TaRuRhCo (Pmmm)

The starting structure is that of TaRu3 (Pm-3m), with 1/3 of the Ru replaced by Rh and 1/3 of the Ru replaced by Co in one ordered arrangement.

The geometry is from PBEsol (VASP, 450 eV cutoff) under symmetry constraints. Single-point runs followed with r2SCAN (VASP). Values from the machine-learned potential PET-OMat-S follow a separate relaxation.

Computing times, on virtual CPUs of a shared server
Method | k-points | One run
PBEsol (VASP) | 9×9×9 | 68 s on 1 CPU
r2SCAN (VASP) | 9×9×9 | 3.2 min on 2 CPUs
PET-OMat-S | n/a | under 1 s on 1 CPU
One run is the wall time to compute the 4-atom cell from scratch, at fixed geometry with those k-points, plus any analysis of its bands, orbitals and charges, which differs between methods.

The density of states is a broadened average over interpolated bands, and can be 20% or more from the value at the Fermi level itself. The properties listed below are for a state with no moment on Co. The Fermi velocity is from interpolated bands, which at times puts it 10 to 20% too low.

data_TaRuRhCo
_symmetry_space_group_name_H-M 'Pmmm'
_symmetry_Int_Tables_number 47
_cell_length_a 3.738
_cell_length_b 3.77
_cell_length_c 3.811
_cell_angle_alpha 90
_cell_angle_beta 90
_cell_angle_gamma 90
loop_
_atom_site_label
_atom_site_fract_x
_atom_site_fract_y
_atom_site_fract_z
Co1 0.5 0 0
Ru1 0 0 0.5
Rh1 0 0.5 0
Ta1 0.5 0.5 0.5

At 0 K, PBEsol finds no imaginary vibration at the zone centre.

Formation energy (eV/atom): PBEsol gives −0.337, PET-OMat-S gives −0.324
Volume per atom (Å³): PBEsol gives 13.43, PET-OMat-S gives 13.91
Bulk modulus (GPa): PBEsol gives 289, PET-OMat-S gives 245
Density of states at E_F (states/eV per atom): PBEsol gives 0.90, r2SCAN gives 0.79
Shear modulus (GPa): PBEsol gives 149, PET-OMat-S gives 126
Debye temperature from elasticity (K): PBEsol gives 460, PET-OMat-S gives 425
Highest phonon at Γ (cm⁻¹): PBEsol gives 232, PET-OMat-S gives 221
Mean Fermi velocity (10⁵ m/s): PBEsol gives 3.8, r2SCAN gives 4.1

It has no band gap in PBEsol, and the states at the Fermi level are mainly Co d and Ru d.